Relaxed structures: CdHgBeTe3

Films of CdHgBeTe3 with (11-20) faces were cut to different thicknesses. Each has the bulk's composition, and bare surfaces. Indices refer to the conventional cell of the ordered crystal (P3m1). The in-plane lattice was held at the bulk's, and all atoms relaxed.

CdHgBeTe3 (P3m1), relaxed in PBE (Quantum ESPRESSO):
{"group": "P3m1", "cell": {"a": 4.467, "c": 11.074}, "sites": [["Be", "1a", 0, 0, 0.6653], ["Cd", "1b", "1/3", "2/3", 0.9836], ["Hg", "1c", "2/3", "1/3", 0.3419], ["Te", "1a", 0, 0, 0.4465], ["Te", "1b", "1/3", "2/3", 0.7262], ["Te", "1c", "2/3", "1/3", 0.0865]]}

The (11-20) surface of CdHgBeTe3 (P3m1), 4.5 Å film, relaxed in PBE (Quantum ESPRESSO):
12
Lattice="11.0739 0 0 0 7.737 0 0 0 15.2316" pbc="T T F"
Te 9.963 1.569 6.083
Te 6.06 6.483 6.167
Te 2.917 4.131 6.717
Hg 7.382 1.056 7.133
Be 3.941 6.269 7.258
Cd 0.19 3.703 7.393
Cd 0.19 7.572 7.838
Be 3.941 2.401 7.973
Hg 7.382 4.925 8.098
Te 2.917 0.263 8.515
Te 6.06 2.614 9.064
Te 9.963 5.437 9.148

The (11-20) surface of CdHgBeTe3 (P3m1), 6.7 Å film, relaxed in PBE (Quantum ESPRESSO):
18
Lattice="11.0739 0 0 0 7.737 0 0 0 17.4631" pbc="T T F"
Te 10.224 1.259 6.172
Te 6.02 6.412 6.189
Te 3.053 4.015 6.662
Hg 7.5 1.007 6.793
Cd 0.261 3.711 6.966
Be 3.862 6.255 7.207
Te 2.925 0.181 8.732
Cd 11.051 0.217 8.732
Te 6.16 2.638 8.732
Be 3.71 2.791 8.732
Te 9.86 5.348 8.732
Hg 6.886 5.402 8.732
Be 3.862 6.255 10.256
Cd 0.261 3.711 10.497
Hg 7.5 1.007 10.67
Te 3.053 4.015 10.801
Te 10.224 1.259 11.291
Te 6.02 6.412 11.274

The (11-20) surface of CdHgBeTe3 (P3m1), 8.9 Å film, relaxed in PBE (Quantum ESPRESSO):
24
Lattice="11.0739 0 0 0 7.737 0 0 0 19.6947" pbc="T T F"
Te 10.166 1.294 6.051
Te 5.978 6.445 6.093
Hg 7.479 0.985 6.849
Te 3.07 3.991 6.777
Cd 0.292 3.614 7.087
Be 3.906 6.235 7.288
Hg 7.117 5.252 8.4
Cd 0.055 0.142 8.472
Te 2.964 0.126 8.822
Te 6.168 2.599 8.81
Be 3.721 2.709 8.778
Te 9.99 5.293 8.837
Te 9.99 1.425 10.858
Te 2.964 3.994 10.873
Te 6.168 6.467 10.885
Be 3.721 6.578 10.917
Cd 0.055 4.011 11.223
Hg 7.117 1.384 11.295
Be 3.906 2.367 12.407
Cd 0.292 7.483 12.608
Hg 7.479 4.853 12.846
Te 3.07 0.122 12.917
Te 5.978 2.577 13.602
Te 10.166 5.162 13.644
